Relaxed structures: InGaAsSb

One point defect at a time was put into InGaAsSb: As-on-Ga antisite (site 1 of 3); In-on-Ga antisite (site 3 of 3); As vacancy (site 1 of 3). The perfect cell has 24 atoms. Its lattice was held, and the atoms relaxed.

InGaAsSb (Pmm2), relaxed in r2SCAN:
{"group": "Pmm2", "cell": {"a": 4.311, "b": 4.334, "c": 18.442}, "sites": [["As", "1b", 0, 0.5, 0.7516], ["As", "1c", 0.5, 0, 0.2519], ["As", "1c", 0.5, 0, 0.9185], ["Ga", "1a", 0, 0, 0.3242], ["Ga", "1a", 0, 0, 0.6802], ["Ga", "1a", 0, 0, 0.9907], ["In", "1d", 0.5, 0.5, 0.1687], ["In", "1d", 0.5, 0.5, 0.5023], ["In", "1d", 0.5, 0.5, 0.8355], ["Sb", "1b", 0, 0.5, 0.0729], ["Sb", "1b", 0, 0.5, 0.4066], ["Sb", "1c", 0.5, 0, 0.597]]}

InGaAsSb (Pmm2), relaxed in PBEsol:
{"group": "Pmm2", "cell": {"a": 4.297, "b": 4.321, "c": 18.34}, "sites": [["As", "1a", 0, 0, 0.2519], ["As", "1a", 0, 0, 0.9185], ["As", "1d", 0.5, 0.5, 0.7516], ["Ga", "1c", 0.5, 0, 0.3242], ["Ga", "1c", 0.5, 0, 0.6802], ["Ga", "1c", 0.5, 0, 0.9907], ["In", "1b", 0, 0.5, 0.1687], ["In", "1b", 0, 0.5, 0.5023], ["In", "1b", 0, 0.5, 0.8355], ["Sb", "1a", 0, 0, 0.5969], ["Sb", "1d", 0.5, 0.5, 0.073], ["Sb", "1d", 0.5, 0.5, 0.4066]]}

InGaAsSb (Pmm2), relaxed in r2SCAN+D4:
{"group": "Pmm2", "cell": {"a": 4.295, "b": 4.318, "c": 18.37}, "sites": [["As", "1a", 0, 0, 0.2519], ["As", "1a", 0, 0, 0.9185], ["As", "1d", 0.5, 0.5, 0.7516], ["Ga", "1c", 0.5, 0, 0.3241], ["Ga", "1c", 0.5, 0, 0.6803], ["Ga", "1c", 0.5, 0, 0.9906], ["In", "1b", 0, 0.5, 0.1687], ["In", "1b", 0, 0.5, 0.5023], ["In", "1b", 0, 0.5, 0.8355], ["Sb", "1a", 0, 0, 0.5971], ["Sb", "1d", 0.5, 0.5, 0.0728], ["Sb", "1d", 0.5, 0.5, 0.4065]]}

A neutral As-on-Ga antisite (site 1 of 3) in InGaAsSb (Pmm2), 24-atom cell, relaxed in r2SCAN:
24
Lattice="-4.3113 4.3339 0 -4.3113 -4.3339 0 4.3113 0 18.4425" pbc="T T T"
Sb -4.311 -2.119 1.398
Sb -4.311 2.119 1.398
In -2.156 -2.167 3.161
In -2.156 2.167 3.161
As -6.472 0 4.685
As -2.151 0 4.685
Ga -4.311 0 6.001
Ga 0 0 6.018
Sb -4.311 -2.162 7.513
Sb -4.311 2.162 7.513
In -2.156 -2.167 9.268
In -2.156 2.167 9.268
Sb -2.146 0 11.006
Sb 2.146 0 11.006
Ga -4.311 0 12.504
Ga 0 0 12.546
As 0 -2.189 13.835
As 0 2.189 13.835
In -2.156 -2.167 15.37
In -2.156 2.167 15.37
As -2.024 0 16.879
As 2.024 0 16.879
As -4.311 0 18.223
Ga 0 0 18.229

A neutral As-on-Ga antisite (site 1 of 3) in InGaAsSb (Pmm2), 24-atom cell, relaxed in PBEsol:
24
Lattice="-4.2971 4.321 0 -4.2971 -4.321 0 4.2971 0 18.3404" pbc="T T T"
Sb -4.297 -2.115 1.388
Sb -4.297 2.115 1.388
In -2.149 -2.16 3.143
In -2.149 2.16 3.143
As -6.449 0 4.657
As -2.145 0 4.657
Ga -4.297 0 5.965
Ga 0 0 5.981
Sb -4.297 -2.156 7.471
Sb -4.297 2.156 7.471
In -2.149 -2.16 9.215
In -2.149 2.16 9.215
Sb -2.14 0 10.944
Sb 2.14 0 10.944
Ga -4.297 0 12.438
Ga 0 0 12.478
As 0 -2.178 13.76
As 0 2.178 13.76
In -2.149 -2.16 15.286
In -2.149 2.16 15.286
As -2.03 0 16.792
As 2.03 0 16.792
As -4.297 0 18.12
Ga 0 0 18.133

A neutral In-on-Ga antisite (site 3 of 3) in InGaAsSb (Pmm2), 24-atom cell, relaxed in r2SCAN:
24
Lattice="-4.3113 4.3339 0 -4.3113 -4.3339 0 4.3113 0 18.4425" pbc="T T T"
Sb -4.311 -2.177 1.359
Sb -4.311 2.177 1.359
In -2.156 -2.167 3.11
In -2.156 2.167 3.11
As -6.458 0 4.628
As -2.165 0 4.628
Ga 0 0 5.925
Ga -4.311 0 5.967
Sb -4.311 -2.187 7.45
Sb -4.311 2.187 7.45
In -2.156 -2.167 9.201
In -2.156 2.167 9.201
Sb -2.256 0 10.927
Sb 2.256 0 10.927
In 0 0 12.543
Ga -4.311 0 12.563
As 0 -2.265 13.945
As 0 2.265 13.945
In -2.156 -2.167 15.47
In -2.156 2.167 15.47
As -2.135 0 16.985
As 2.135 0 16.985
Ga -4.311 0 18.283
Ga 0 0 18.32

A neutral In-on-Ga antisite (site 3 of 3) in InGaAsSb (Pmm2), 24-atom cell, relaxed in PBEsol:
24
Lattice="-4.2971 4.321 0 -4.2971 -4.321 0 4.2971 0 18.3404" pbc="T T T"
Sb -4.297 -2.172 1.354
Sb -4.297 2.172 1.354
In -2.149 -2.16 3.094
In -2.149 2.16 3.094
As -6.435 0 4.603
As -2.159 0 4.603
Ga -4.297 0 5.937
Ga 0 0 5.889
Sb -4.297 -2.183 7.41
Sb -4.297 2.183 7.41
In -2.149 -2.16 9.149
In -2.149 2.16 9.149
Sb -2.251 0 10.863
Sb 2.251 0 10.863
Ga -4.297 0 12.496
In 0 0 12.468
As 0 -2.254 13.867
As 0 2.254 13.867
In -2.149 -2.16 15.385
In -2.149 2.16 15.385
As -2.128 0 16.892
As 2.128 0 16.892
Ga -4.297 0 18.179
Ga 0 0 18.222

A neutral As vacancy (site 1 of 3) in InGaAsSb (Pmm2), 24-atom cell, relaxed in r2SCAN:
23
Lattice="-4.3113 4.3339 0 -4.3113 -4.3339 0 4.3113 0 18.4425" pbc="T T T"
Ga -0.25 -0.001 0.002
Sb -4.655 -2.108 1.511
Sb -4.655 2.107 1.511
In -2.537 -2.346 3.363
In -2.537 2.345 3.363
As -1.952 -0.001 4.566
Ga 0.545 -0.001 5.173
Ga -3.487 -0.001 6.425
Sb -4.127 -2.373 7.29
Sb -4.127 2.372 7.29
In -1.998 -2.18 9.138
In -1.998 2.179 9.138
Sb -2.157 -0.001 10.916
Sb 2.202 -0.001 10.938
Ga -4.314 -0.001 12.524
Ga -0.014 -0.001 12.482
As -0.062 -2.158 13.859
As -0.062 2.157 13.859
In -2.243 -2.145 15.451
In -2.243 2.144 15.451
As 2.004 -0.001 16.988
As -2.338 -0.001 17.051
Ga -0.141 -0.001 18.346

A neutral As vacancy (site 1 of 3) in InGaAsSb (Pmm2), 24-atom cell, relaxed in PBEsol:
23
Lattice="-4.2971 4.321 0 -4.2971 -4.321 0 4.2971 0 18.3404" pbc="T T T"
Ga -0.232 -0.001 0.003
Sb -4.655 -2.106 1.515
Sb -4.655 2.105 1.515
In -2.541 -2.352 3.365
In -2.541 2.351 3.365
As -1.937 -0.001 4.543
Ga 0.553 -0.001 5.146
Ga -3.475 -0.001 6.406
Sb -4.139 -2.387 7.231
Sb -4.139 2.386 7.231
In -2.016 -2.171 9.07
In -2.016 2.17 9.07
Sb -2.152 -0.001 10.844
Sb 2.204 -0.001 10.862
Ga -0.005 -0.001 12.401
Ga -4.294 -0.001 12.455
As -0.055 -2.15 13.779
As -0.055 2.149 13.779
In -2.226 -2.133 15.366
In -2.226 2.131 15.366
As 2.015 -0.001 16.893
As -2.314 -0.001 16.974
Ga -0.113 -0.001 18.255

A neutral As vacancy (site 1 of 3) in InGaAsSb (Pmm2), 24-atom cell, relaxed in r2SCAN+D4:
23
Lattice="-4.2948 4.3179 0 -4.2948 -4.3179 0 4.2948 0 18.3695" pbc="T T T"
Ga -0.248 -0.001 0.008
Sb -4.632 -2.098 1.511
Sb -4.632 2.097 1.511
In -2.52 -2.35 3.36
In -2.52 2.349 3.36
As -1.939 -0.001 4.545
Ga 0.55 -0.001 5.148
Ga -3.479 -0.001 6.394
Sb -4.119 -2.369 7.251
Sb -4.119 2.368 7.251
In -1.997 -2.171 9.096
In -1.997 2.17 9.096
Sb -2.154 -0.001 10.872
Sb 2.19 -0.001 10.891
Ga -0.016 -0.001 12.43
Ga -4.301 -0.001 12.475
As -0.063 -2.15 13.803
As -0.063 2.148 13.803
In -2.234 -2.135 15.391
In -2.234 2.134 15.391
As 2 -0.001 16.922
As -2.329 -0.001 16.99
Ga -0.135 -0.001 18.275
